Triclinic AgCuCdGeSeS3 from first principles

This crystal was built from AgCuCdGeSe4 (I-4) by replacing 75% of the Se by S in an ordered pattern.

The DFT code relaxed the cell in r2SCAN, with the DFT code's soft PAW datasets, plane waves to 500 eV, Gaussian smearing of 0.02 eV. A copy was also relaxed with the hybrid HSE06 and PBEsol.

Computing times, on virtual CPUs of a shared AMD EPYC server
Method | k-points | One run
r2SCAN | 6×6×6 | 4.2 min on 2 CPUs
PBEsol | 6×6×6 | 2.7 min on 1 CPU
r2SCAN+rVV10 | 6×6×6 | 2.5 min on 1 CPU
HSE06 | 3×3×3 | 1.9 min on 1 CPU
One run is the wall time to compute the 8-atom cell from scratch, at fixed geometry with those k-points, plus any analysis of its bands, orbitals and charges, which differs between methods. Semilocal runs correct the energies, forces and stresses of HSE06 for a coarse k-mesh, and a single run's time leaves them out.

The formation energy's elemental references include the S8 molecule. The HSE06 k-mesh is coarse, which can put its gap about 0.05 eV off.

The crystal is triclinic, P1 (No. 1), with a = 5.654 Å, b = 5.697 Å, c = 6.752 Å, α = 114.0°, β = 114.5°, γ = 90.5°. Its sites are Cu (0.517, 0.524, 0.010); Ge (0.253, 0.742, 0.494); S (0.367, 0.831, 0.246), (0.582, 0.621, 0.739), (0.882, 0.420, 0.247); Se (0.171, 0.121, 0.760); Ag (0.984, 0.994, 0.013); Cd (0.744, 0.246, 0.491). Cd has 3 S at 2.57 to 2.58 and 1 Se at 2.66 Å; Cu has 3 S at 2.28 and 1 Se at 2.45 Å; Ag has 3 S at 2.52 to 2.53 and 1 Se at 2.66 Å.

Band gap (eV): r2SCAN gives 0.56, HSE06 gives 1.35, PBEsol gives 0.17
Formation energy (eV/atom): r2SCAN gives −0.467, HSE06 gives −0.475, PBEsol gives −0.368
Volume per atom (Å³): r2SCAN gives 22.07, HSE06 gives 22.37, PBEsol gives 21.51
Bulk modulus (GPa): PBEsol gives 69
Harmonic-mean electron mass (m_e): r2SCAN gives 0.112, HSE06 gives 0.156
Harmonic-mean hole mass (m_e): r2SCAN gives 0.31, HSE06 gives 0.41

In r2SCAN the gap is direct; the valence edge is mainly S p, Cu d and Se p.

At 0 K, r2SCAN finds no imaginary vibration at the zone centre.